Trigonal MgSn2SSe2 from first principles

This crystal was modelled from MgPb2SSe2 (P-3m1; itself made from PbSe by substitution) by replacing Pb by Sn.

Method
The geometry is from PBE (VASP, 450 eV cutoff) under symmetry constraints. Single-point runs followed with the hybrid r2SCANh (VASP). Values from the machine-learned potential PET-OMat-S and r2SCAN (VASP) follow a separate relaxation.

Computing times, on virtual CPUs of a shared server
Method | k-points | One run
PBE (VASP) | 7×7×3 | 63 s on 1 CPU
r2SCAN (VASP) | 7×7×3 | 2.7 min on 1 CPU
r2SCANh (VASP) | 4×4×2 | 2.1 min on 1 CPU
PET-OMat-S | n/a | under 1 s on 1 CPU
One run is the wall time to compute the 6-atom cell from scratch, at fixed geometry with those k-points, plus any analysis of its bands, orbitals and charges, which differs between methods.

The formation energy's elemental references include the S8 molecule.

Structure
The crystal is trigonal (P-3m1). Its primitive cell in extended XYZ format, in Å:
6
Lattice="2.06 -3.5681 0 2.06 3.5681 0 0 0 10.1165" pbc="T T T"
Mg 0 0 5.058
S 0 0 0
Se 2.06 1.189 3.571
Se 2.06 -1.189 6.546
Sn 2.06 1.189 8.433
Sn 2.06 -1.189 1.684

Mg has 6 Se at 2.81 Å; Sn has 3 S at 2.91 and 3 Se at 3.04 Å.

Stability
At 0 K, PBE finds no imaginary vibration at the zone centre.

Properties
Band gap (eV): PBE gives 0.00, r2SCANh gives 0.60, r2SCAN gives 0.20
Formation energy (eV/atom): PBE gives −0.658, PET-OMat-S gives −0.672
Volume per atom (Å³): PBE gives 24.79, PET-OMat-S gives 24.75, r2SCAN gives 24.32
Bulk modulus (GPa): PBE gives 54, PET-OMat-S gives 56
Shear modulus (GPa): PBE gives 28, PET-OMat-S gives 26
Debye temperature from elasticity (K): PBE gives 267, PET-OMat-S gives 258
Highest TO phonon at Γ (cm⁻¹): PBE gives 244, PET-OMat-S gives 244, r2SCAN gives 255

It has no band gap in PBE.